Crystal record: Ba3La (I4/mmm)

Ba3La was built from Ba3Sr (I4/mmm) by replacing Sr by La.

Method
Structure relaxed by PBEsol in our DFT code. Relaxed separately: the machine-learned potential MACE-MPA-0 and rMS-RPBEl (VASP).

Computing times, on virtual CPUs of a shared AMD EPYC server
Method | k-points | One run
PBEsol (our DFT code) | 9×9×9 | 26 s on 1 CPU
rMS-RPBEl (VASP) | 9×9×9 | not given
MACE-MPA-0 | n/a | under 1 s on 1 CPU
One run is the wall time to compute the 4-atom cell from scratch, at fixed geometry with those k-points, plus any analysis of its bands, orbitals and charges, which differs between methods.

The resistivity is only the part that phonons cause in a perfect, ordered crystal, by the Boltzmann equation with harmonic phonons and no thermal expansion. In tests, half of 74 compounds measured 1.1 to 2 times r2SCAN's value, or 1.2 to 2.1 times PBEsol's, in part from their defects. A quarter measured more, carbides often several times as much, and a few about a third less than was computed. The mean over directions is the inverse of the mean conductivity, and is near a polycrystal's value. rMS-RPBEl is a regularised meta-GGA “made simple”, meant for molecules on metals.

Structure
The crystal is tetragonal (I4/mmm). Its primitive cell in extended XYZ format, in Å:
4
Lattice="-2.8889 2.8889 5.7787 2.8889 -2.8889 5.7787 2.8889 2.8889 -5.7787" pbc="T T T"
La 0 0 5.779
Ba 0 0 0
Ba 0 2.889 2.889
Ba 2.889 0 2.889

Properties
Property | PBEsol | MACE-MPA-0 | rMS-RPBEl
Formation energy (eV/atom) | 0.163 | 0.174 | 0.209
Volume per atom (Å³) | 48.23 | 53.30 | 56.87
Resistivity from phonons at 300 K (mean over directions), in μΩ cm | 49.1 | n/a | n/a
Bulk modulus (GPa) | 11 | n/a | n/a

It has no band gap in PBEsol, and the states at the Fermi level are mainly La d and Ba d. Local-orbital PBEsol in the program SIESTA has no result, as it relaxes the crystal to another structure. r2SCAN+SOC in our DFT code has no result, as it relaxes the crystal to another structure.

Stability
At 0 K, PBEsol finds no imaginary vibration in a supercell of 32 atoms, though MACE-MPA-0 finds almost no stiffness against one strain. In PBEsol it is unstable against its elements.